Relaxed structures: Re

Biaxial strain was applied to pure Re in the (11-20) plane. Positive strain is tensile. The atoms and the rest of the lattice relaxed, so that the only stress is the imposed one.

Re (P63/mmc), +1% biaxial strain in the (11-20) plane, relaxed in PBE (VASP):
{"group": "Cmcm", "cell": {"a": 2.753, "b": 4.854, "c": 4.526}, "sites": [["Re", "4c", 0, 0.3342, 0.25]]}

Re (P63/mmc), +2% biaxial strain in the (11-20) plane, relaxed in PBE (VASP):
{"group": "Cmcm", "cell": {"a": 2.733, "b": 4.902, "c": 4.571}, "sites": [["Re", "4c", 0, 0.3347, 0.25]]}

Re (P63/mmc), +3% biaxial strain in the (11-20) plane, relaxed in PBE (VASP):
{"group": "Cmcm", "cell": {"a": 2.715, "b": 4.95, "c": 4.616}, "sites": [["Re", "4c", 0, 0.3351, 0.25]]}

Re (P63/mmc), +3% biaxial strain in the (11-20) plane, relaxed in LDA (GPAW):
{"group": "Cmcm", "cell": {"a": 2.676, "b": 4.875, "c": 4.539}, "sites": [["Re", "4c", 0, 0.3354, 0.25]]}

Re (P63/mmc), +3% biaxial strain in the (11-20) plane, relaxed in r2SCAN (VASP):
{"group": "Cmcm", "cell": {"a": 2.699, "b": 4.921, "c": 4.597}, "sites": [["Re", "4c", 0, 0.3355, 0.25]]}

Re (P63/mmc), +3% biaxial strain in the (11-20) plane, other dimensions held, relaxed in PBE (VASP):
{"group": "Cmcm", "cell": {"a": 2.775, "b": 4.95, "c": 4.616}, "sites": [["Re", "4c", 0, 0.3342, 0.25]]}
